Relaxed structures: VTaNbN3

Hydrostatic pressure was applied to VTaNbN3. The atoms and the lattice relaxed at each pressure.

VTaNbN3 (P3m1), at 3 GPa, relaxed in r2SCAN (VASP):
{"group": "P3m1", "cell": {"a": 3.044, "c": 7.462}, "sites": [["N", "1a", 0, 0, 0.0166], ["N", "1b", "1/3", "2/3", 0.659], ["N", "1c", "2/3", "1/3", 0.3222], ["Nb", "1c", "2/3", "1/3", 0.8409], ["Ta", "1a", 0, 0, 0.4905], ["V", "1b", "1/3", "2/3", 0.1709]]}

VTaNbN3 (P3m1), at 3 GPa, relaxed in PBEsol (VASP):
{"group": "P3m1", "cell": {"a": 3.026, "c": 7.393}, "sites": [["N", "1a", 0, 0, 0.0167], ["N", "1b", "1/3", "2/3", 0.6619], ["N", "1c", "2/3", "1/3", 0.3204], ["Nb", "1c", "2/3", "1/3", 0.841], ["Ta", "1a", 0, 0, 0.4914], ["V", "1b", "1/3", "2/3", 0.1686]]}

VTaNbN3 (P3m1), at 6 GPa, relaxed in r2SCAN (VASP):
{"group": "P3m1", "cell": {"a": 3.036, "c": 7.441}, "sites": [["N", "1a", 0, 0, 0.0168], ["N", "1b", "1/3", "2/3", 0.6594], ["N", "1c", "2/3", "1/3", 0.3218], ["Nb", "1c", "2/3", "1/3", 0.841], ["Ta", "1a", 0, 0, 0.4905], ["V", "1b", "1/3", "2/3", 0.1705]]}

VTaNbN3 (P3m1), at 6 GPa, relaxed in PBEsol (VASP):
{"group": "P3m1", "cell": {"a": 3.018, "c": 7.373}, "sites": [["N", "1a", 0, 0, 0.0169], ["N", "1b", "1/3", "2/3", 0.6622], ["N", "1c", "2/3", "1/3", 0.32], ["Nb", "1c", "2/3", "1/3", 0.8411], ["Ta", "1a", 0, 0, 0.4914], ["V", "1b", "1/3", "2/3", 0.1684]]}

VTaNbN3 (P3m1), at 12 GPa, relaxed in r2SCAN (VASP):
{"group": "P3m1", "cell": {"a": 3.019, "c": 7.401}, "sites": [["N", "1a", 0, 0, 0.0172], ["N", "1b", "1/3", "2/3", 0.6601], ["N", "1c", "2/3", "1/3", 0.3211], ["Nb", "1c", "2/3", "1/3", 0.8412], ["Ta", "1a", 0, 0, 0.4906], ["V", "1b", "1/3", "2/3", 0.1699]]}

VTaNbN3 (P3m1), at 12 GPa, relaxed in PBEsol (VASP):
{"group": "P3m1", "cell": {"a": 3.002, "c": 7.334}, "sites": [["N", "1a", 0, 0, 0.0173], ["N", "1b", "1/3", "2/3", 0.6626], ["N", "1c", "2/3", "1/3", 0.3194], ["Nb", "1c", "2/3", "1/3", 0.8413], ["Ta", "1a", 0, 0, 0.4913], ["V", "1b", "1/3", "2/3", 0.1681]]}
